Relaxed structures: Ba2MgIn3

Hydrostatic pressure was applied to Ba2MgIn3. The atoms and the lattice relaxed at each pressure.

Ba2MgIn3 (Cm), relaxed in N12 (VASP):
{"group": "Cm", "cell": {"a": 12.109, "b": 5.209, "c": 8.543, "beta": 134.86}, "sites": [["Ba", "2a", 0.1027, 0, 0.5999], ["Ba", "2a", 0.4934, 0.5, 0.994], ["In", "2a", 0.206, 0.5, 0.022], ["In", "2a", 0.213, 0.5, 0.3973], ["In", "2a", 0.3886, 0, 0.2043], ["Mg", "2a", 0.3834, 0, 0.5588]]}

Ba2MgIn3 (Cm), relaxed in r2SCAN+D3(BJ)-ATM (our DFT code):
{"group": "Cm", "cell": {"a": 12.215, "b": 5.213, "c": 8.585, "beta": 134.47}, "sites": [["Ba", "2a", 0.0014, 0, 0.0015], ["Ba", "2a", 0.4024, 0.5, 0.4003], ["In", "2a", 0.1106, 0.5, 0.4224], ["In", "2a", 0.2882, 0, 0.9769], ["In", "2a", 0.2916, 0, 0.6071], ["Mg", "2a", 0.1185, 0.5, 0.7933]]}

Ba2MgIn3 (Cm), relaxed in HSE12s+SOC (our DFT code):
{"group": "Cm", "cell": {"a": 12.308, "b": 5.248, "c": 8.634, "beta": 134.39}, "sites": [["Ba", "2a", 0.4039, 0.5, 0.4017], ["Ba", "2a", 0.4997, 0.5, 0.9992], ["In", "2a", 0.111, 0.5, 0.423], ["In", "2a", 0.289, 0, 0.9772], ["In", "2a", 0.2902, 0, 0.6058], ["Mg", "2a", 0.1188, 0.5, 0.7948]]}

Ba2MgIn3 (Cm), at 0.5 GPa, relaxed in r2SCAN (our DFT code):
{"group": "Cm", "cell": {"a": 12.222, "b": 5.214, "c": 8.597, "beta": 134.5}, "sites": [["Ba", "2a", 0.0019, 0, 0.0021], ["Ba", "2a", 0.402, 0.5, 0.3997], ["In", "2a", 0.1106, 0.5, 0.423], ["In", "2a", 0.2883, 0, 0.9765], ["In", "2a", 0.2917, 0, 0.6076], ["Mg", "2a", 0.1182, 0.5, 0.7926]]}

Ba2MgIn3 (Cm), at 0.5 GPa, relaxed in PBEsol (our DFT code):
{"group": "Cm", "cell": {"a": 12.029, "b": 5.161, "c": 8.458, "beta": 134.66}, "sites": [["Ba", "2a", 0.0029, 0, 0.0028], ["Ba", "2a", 0.4013, 0.5, 0.399], ["In", "2a", 0.1113, 0.5, 0.4233], ["In", "2a", 0.2884, 0, 0.976], ["In", "2a", 0.2917, 0, 0.6078], ["Mg", "2a", 0.1171, 0.5, 0.7928]]}

Ba2MgIn3 (Cm), at 0.5 GPa, relaxed in HSE06 (our DFT code):
{"group": "Cm", "cell": {"a": 12.226, "b": 5.224, "c": 8.582, "beta": 134.42}, "sites": [["Ba", "2a", 0.0005, 0, 0], ["Ba", "2a", 0.4033, 0.5, 0.401], ["In", "2a", 0.1111, 0.5, 0.4234], ["In", "2a", 0.2887, 0, 0.9766], ["In", "2a", 0.2905, 0, 0.6061], ["Mg", "2a", 0.1186, 0.5, 0.7945]]}

Ba2MgIn3 (Cm), at 0.5 GPa, relaxed in HSE12s+SOC (our DFT code):
{"group": "Cm", "cell": {"a": 12.24, "b": 5.226, "c": 8.592, "beta": 134.44}, "sites": [["Ba", "2a", 0.0007, 0, 0.0002], ["Ba", "2a", 0.4031, 0.5, 0.4009], ["In", "2a", 0.1111, 0.5, 0.4231], ["In", "2a", 0.2889, 0, 0.9769], ["In", "2a", 0.2904, 0, 0.6062], ["Mg", "2a", 0.1185, 0.5, 0.7943]]}

Ba2MgIn3 (Cm), at 0.5 GPa, relaxed in rev-vdW-DF2 (CP2K):
{"group": "Cm", "cell": {"a": 12.241, "b": 5.248, "c": 8.564, "beta": 134.17}, "sites": [["Ba", "2a", 0.0002, 0, 0.9996], ["Ba", "2a", 0.4028, 0.5, 0.4009], ["In", "2a", 0.1106, 0.5, 0.4222], ["In", "2a", 0.287, 0, 0.975], ["In", "2a", 0.2922, 0, 0.604], ["Mg", "2a", 0.1198, 0.5, 0.7999]]}

Ba2MgIn3 (Cm), at 1 GPa, relaxed in r2SCAN (our DFT code):
{"group": "Cm", "cell": {"a": 12.158, "b": 5.193, "c": 8.563, "beta": 134.58}, "sites": [["Ba", "2a", 0.0031, 0, 0.0034], ["Ba", "2a", 0.4009, 0.5, 0.3986], ["In", "2a", 0.1107, 0.5, 0.4233], ["In", "2a", 0.2882, 0, 0.976], ["In", "2a", 0.2921, 0, 0.6083], ["Mg", "2a", 0.1178, 0.5, 0.7919]]}

Ba2MgIn3 (Cm), at 1 GPa, relaxed in PBEsol (our DFT code):
{"group": "Cm", "cell": {"a": 11.969, "b": 5.141, "c": 8.427, "beta": 134.75}, "sites": [["Ba", "2a", 0.0999, 0, 0.5976], ["Ba", "2a", 0.4959, 0.5, 0.9958], ["In", "2a", 0.208, 0.5, 0.0244], ["In", "2a", 0.2117, 0.5, 0.3989], ["In", "2a", 0.3887, 0, 0.2009], ["Mg", "2a", 0.3833, 0, 0.5586]]}

Ba2MgIn3 (Cm), at 1 GPa, relaxed in HSE06 (our DFT code):
{"group": "Cm", "cell": {"a": 12.161, "b": 5.203, "c": 8.544, "beta": 134.48}, "sites": [["Ba", "2a", 0.0015, 0, 0.0011], ["Ba", "2a", 0.4024, 0.5, 0.4001], ["In", "2a", 0.1111, 0.5, 0.4235], ["In", "2a", 0.2887, 0, 0.9763], ["In", "2a", 0.2908, 0, 0.6066], ["Mg", "2a", 0.1182, 0.5, 0.794]]}

Ba2MgIn3 (Cm), at 1 GPa, relaxed in HSE12s+SOC (our DFT code):
{"group": "Cm", "cell": {"a": 12.176, "b": 5.205, "c": 8.554, "beta": 134.5}, "sites": [["Ba", "2a", 0.0017, 0, 0.0012], ["Ba", "2a", 0.4021, 0.5, 0.4], ["In", "2a", 0.1111, 0.5, 0.4233], ["In", "2a", 0.2889, 0, 0.9765], ["In", "2a", 0.2907, 0, 0.6067], ["Mg", "2a", 0.1181, 0.5, 0.7938]]}

Ba2MgIn3 (Cm), at 1 GPa, relaxed in rev-vdW-DF2 (CP2K):
{"group": "Cm", "cell": {"a": 12.174, "b": 5.228, "c": 8.519, "beta": 134.2}, "sites": [["Ba", "2a", 0.0008, 0, 0.9999], ["Ba", "2a", 0.4036, 0.5, 0.4007], ["In", "2a", 0.1116, 0.5, 0.423], ["In", "2a", 0.2872, 0, 0.9739], ["In", "2a", 0.2923, 0, 0.6033], ["Mg", "2a", 0.1172, 0.5, 0.8009]]}

Ba2MgIn3 (Cm), at 1.5 GPa, relaxed in r2SCAN (our DFT code):
{"group": "Cm", "cell": {"a": 12.097, "b": 5.174, "c": 8.529, "beta": 134.65}, "sites": [["Ba", "2a", 0.0042, 0, 0.0046], ["Ba", "2a", 0.3999, 0.5, 0.3976], ["In", "2a", 0.1107, 0.5, 0.4236], ["In", "2a", 0.2882, 0, 0.9757], ["In", "2a", 0.2923, 0, 0.6088], ["Mg", "2a", 0.1175, 0.5, 0.7914]]}

Ba2MgIn3 (Cm), at 1.5 GPa, relaxed in PBEsol (our DFT code):
{"group": "Cm", "cell": {"a": 11.912, "b": 5.122, "c": 8.399, "beta": 134.82}, "sites": [["Ba", "2a", 0.1011, 0, 0.5987], ["Ba", "2a", 0.4946, 0.5, 0.9947], ["In", "2a", 0.2077, 0.5, 0.0245], ["In", "2a", 0.2118, 0.5, 0.3986], ["In", "2a", 0.3886, 0, 0.2012], ["Mg", "2a", 0.3836, 0, 0.5586]]}

Ba2MgIn3 (Cm), at 1.5 GPa, relaxed in HSE06 (our DFT code):
{"group": "Cm", "cell": {"a": 12.104, "b": 5.182, "c": 8.51, "beta": 134.55}, "sites": [["Ba", "2a", 0.0025, 0, 0.0021], ["Ba", "2a", 0.4015, 0.5, 0.3993], ["In", "2a", 0.1111, 0.5, 0.4237], ["In", "2a", 0.2887, 0, 0.976], ["In", "2a", 0.2911, 0, 0.6071], ["Mg", "2a", 0.1179, 0.5, 0.7934]]}

Ba2MgIn3 (Cm), at 1.5 GPa, relaxed in HSE12s+SOC (our DFT code):
{"group": "Cm", "cell": {"a": 12.118, "b": 5.184, "c": 8.52, "beta": 134.58}, "sites": [["Ba", "2a", 0.0027, 0, 0.0022], ["Ba", "2a", 0.4013, 0.5, 0.3992], ["In", "2a", 0.1111, 0.5, 0.4235], ["In", "2a", 0.2889, 0, 0.9762], ["In", "2a", 0.291, 0, 0.6072], ["Mg", "2a", 0.1178, 0.5, 0.7933]]}

Ba2MgIn3 (Cm), at 1.5 GPa, relaxed in rev-vdW-DF2 (CP2K):
{"group": "Cm", "cell": {"a": 12.115, "b": 5.207, "c": 8.483, "beta": 134.26}, "sites": [["Ba", "2a", 0.0019, 0, 0.0012], ["Ba", "2a", 0.4027, 0.5, 0.3997], ["In", "2a", 0.1117, 0.5, 0.4234], ["In", "2a", 0.2872, 0, 0.9737], ["In", "2a", 0.2925, 0, 0.6039], ["Mg", "2a", 0.1166, 0.5, 0.7997]]}

Ba2MgIn3 (Cm), at 2 GPa, relaxed in r2SCAN (our DFT code):
{"group": "Cm", "cell": {"a": 12.043, "b": 5.155, "c": 8.504, "beta": 134.77}, "sites": [["Ba", "2a", 0.0055, 0, 0.006], ["Ba", "2a", 0.3986, 0.5, 0.3963], ["In", "2a", 0.1107, 0.5, 0.424], ["In", "2a", 0.2881, 0, 0.9751], ["In", "2a", 0.2927, 0, 0.6096], ["Mg", "2a", 0.1171, 0.5, 0.7906]]}

Ba2MgIn3 (Cm), at 2 GPa, relaxed in PBEsol (our DFT code):
{"group": "Cm", "cell": {"a": 11.853, "b": 5.103, "c": 8.377, "beta": 134.93}, "sites": [["Ba", "2a", 0.1023, 0, 0.6], ["Ba", "2a", 0.4933, 0.5, 0.9934], ["In", "2a", 0.2073, 0.5, 0.0245], ["In", "2a", 0.2119, 0.5, 0.3982], ["In", "2a", 0.3886, 0, 0.2017], ["Mg", "2a", 0.3838, 0, 0.5584]]}

Ba2MgIn3 (Cm), at 2 GPa, relaxed in N12 (VASP):
{"group": "Cm", "cell": {"a": 11.85, "b": 5.125, "c": 8.307, "beta": 134.42}, "sites": [["Ba", "2a", 0.0029, 0.5, 0.3937], ["Ba", "2a", 0.499, 0.5, 0.0123], ["In", "2a", 0.1816, 0.5, 0.977], ["In", "2a", 0.1819, 0, 0.7928], ["In", "2a", 0.3184, 0, 0.6052], ["Mg", "2a", 0.3273, 0.5, 0.4428]]}

Ba2MgIn3 (Cm), at 2 GPa, relaxed in r2SCAN+D3(BJ)-ATM (our DFT code):
{"group": "Cm", "cell": {"a": 11.975, "b": 5.138, "c": 8.471, "beta": 134.89}, "sites": [["Ba", "2a", 0.0065, 0, 0.0069], ["Ba", "2a", 0.3977, 0.5, 0.3956], ["In", "2a", 0.1105, 0.5, 0.424], ["In", "2a", 0.2881, 0, 0.9747], ["In", "2a", 0.2929, 0, 0.61], ["Mg", "2a", 0.117, 0.5, 0.7904]]}

Ba2MgIn3 (Cm), at 2 GPa, relaxed in HSE06 (our DFT code):
{"group": "Cm", "cell": {"a": 12.048, "b": 5.163, "c": 8.48, "beta": 134.63}, "sites": [["Ba", "2a", 0.0035, 0, 0.0032], ["Ba", "2a", 0.4005, 0.5, 0.3984], ["In", "2a", 0.1111, 0.5, 0.4239], ["In", "2a", 0.2886, 0, 0.9756], ["In", "2a", 0.2914, 0, 0.6076], ["Mg", "2a", 0.1176, 0.5, 0.7929]]}

Ba2MgIn3 (Cm), at 2 GPa, relaxed in HSE12s+SOC (our DFT code):
{"group": "Cm", "cell": {"a": 12.063, "b": 5.165, "c": 8.49, "beta": 134.66}, "sites": [["Ba", "2a", 0.0038, 0, 0.0033], ["Ba", "2a", 0.4003, 0.5, 0.3982], ["In", "2a", 0.1111, 0.5, 0.4237], ["In", "2a", 0.2888, 0, 0.9758], ["In", "2a", 0.2913, 0, 0.6078], ["Mg", "2a", 0.1174, 0.5, 0.7927]]}

Ba2MgIn3 (Cm), at 2 GPa, relaxed in rev-vdW-DF2 (CP2K):
{"group": "Cm", "cell": {"a": 12.059, "b": 5.187, "c": 8.449, "beta": 134.33}, "sites": [["Ba", "2a", 0.0027, 0, 0.0019], ["Ba", "2a", 0.4016, 0.5, 0.399], ["In", "2a", 0.1114, 0.5, 0.4234], ["In", "2a", 0.2872, 0, 0.9736], ["In", "2a", 0.2927, 0, 0.6043], ["Mg", "2a", 0.1172, 0.5, 0.7994]]}
